Relaxed structures: TaNbO5

In TaNbO5, every Nb atom was replaced by V or Sb. Each began in the structure of TaNbO5, and the atoms and the lattice relaxed within its symmetry.

TaNbO5 (Pmc21), relaxed in r2SCAN (VASP):
{"group": "Pmc2_1", "cell": {"a": 3.557, "b": 5.584, "c": 12.156}, "sites": [["Nb", "2b", 0.5, 0.0997, 0.3589], ["O", "2a", 0, 0.0197, 0.8831], ["O", "2a", 0, 0.4782, 0.1167], ["O", "2b", 0.5, 0.138, 0.728], ["O", "2b", 0.5, 0.251, 0.4997], ["O", "2b", 0.5, 0.3614, 0.2719], ["Ta", "2b", 0.5, 0.4024, 0.6417]]}

TaNbO5 (Pmc21), relaxed in LDA+U (SIESTA):
{"group": "Pmc2_1", "cell": {"a": 3.482, "b": 5.551, "c": 11.485}, "sites": [["Nb", "2b", 0.5, 0.0518, 0.3651], ["O", "2a", 0, 0.0662, 0.9021], ["O", "2a", 0, 0.4356, 0.0989], ["O", "2b", 0.5, 0.2122, 0.7426], ["O", "2b", 0.5, 0.2522, 0.4996], ["O", "2b", 0.5, 0.2875, 0.2562], ["Ta", "2b", 0.5, 0.4494, 0.6354]]}

TaVO5 (Pmc21), relaxed in PBEsol (GPAW) (doubtful: it relaxed to a cell whose proportions differ from the given one's by over 8%):
{"group": "Pmc2_1", "cell": {"a": 3.415, "b": 5.416, "c": 11.794}, "sites": [["O", "2a", 0, 0.0037, 0.8793], ["O", "2a", 0, 0.4457, 0.1118], ["O", "2b", 0.5, 0.1493, 0.7361], ["O", "2b", 0.5, 0.2302, 0.5001], ["O", "2b", 0.5, 0.3435, 0.278], ["Ta", "2b", 0.5, 0.4049, 0.6372], ["V", "2b", 0.5, 0.0955, 0.3574]]}

TaSbO5 (Pmc21), relaxed in r2SCAN (VASP):
{"group": "Pmc2_1", "cell": {"a": 3.826, "b": 3.856, "c": 12.995}, "sites": [["O", "2a", 0, 0.2202, 0.3536], ["O", "2a", 0, 0.3068, 0.6488], ["O", "2b", 0.5, 0.2204, 0.1897], ["O", "2b", 0.5, 0.2287, 0.5001], ["O", "2b", 0.5, 0.2761, 0.8139], ["Sb", "2b", 0.5, 0.2245, 0.3509], ["Ta", "2b", 0.5, 0.268, 0.643]]}

TaSbO5 (Pmc21), relaxed in PBEsol (GPAW):
{"group": "Pmc2_1", "cell": {"a": 3.821, "b": 3.86, "c": 12.992}, "sites": [["O", "2a", 0, 0.2095, 0.355], ["O", "2a", 0, 0.3248, 0.6476], ["O", "2b", 0.5, 0.2111, 0.1898], ["O", "2b", 0.5, 0.2224, 0.5004], ["O", "2b", 0.5, 0.2844, 0.8127], ["Sb", "2b", 0.5, 0.2166, 0.3512], ["Ta", "2b", 0.5, 0.2748, 0.6433]]}

TaVO5 (Pmc21), held on the lattice of TaNbO5, relaxed in r2SCAN (VASP):
{"group": "Pmc2_1", "cell": {"a": 3.557, "b": 5.606, "c": 12.097}, "sites": [["O", "2a", 0, 0.0885, 0.3592], ["O", "2a", 0, 0.4688, 0.6312], ["O", "2b", 0.5, 0.0723, 0.729], ["O", "2b", 0.5, 0.2204, 0.4992], ["O", "2b", 0.5, 0.4208, 0.2864], ["Ta", "2b", 0.5, 0.3402, 0.645], ["V", "2b", 0.5, 0.1599, 0.35]]}

TaVO5 (Pmc21), held on the lattice of TaNbO5, relaxed in PBEsol (GPAW):
{"group": "Pmc2_1", "cell": {"a": 3.549, "b": 5.662, "c": 11.996}, "sites": [["O", "2a", 0, 0.0821, 0.3605], ["O", "2a", 0, 0.4752, 0.6297], ["O", "2b", 0.5, 0.0856, 0.7319], ["O", "2b", 0.5, 0.2233, 0.4995], ["O", "2b", 0.5, 0.4076, 0.2831], ["Ta", "2b", 0.5, 0.3476, 0.6453], ["V", "2b", 0.5, 0.1539, 0.3501]]}

TaVO5 (Pmc21), held on the lattice of TaNbO5, relaxed in LDA+U (SIESTA):
{"group": "Pmc2_1", "cell": {"a": 3.482, "b": 5.55, "c": 11.485}, "sites": [["O", "2a", 0, 0.0169, 0.3759], ["O", "2a", 0, 0.4701, 0.1122], ["O", "2b", 0.5, 0.1567, 0.743], ["O", "2b", 0.5, 0.2259, 0.5015], ["O", "2b", 0.5, 0.3392, 0.2715], ["Ta", "2b", 0.5, 0.4016, 0.64], ["V", "2b", 0.5, 0.097, 0.3559]]}
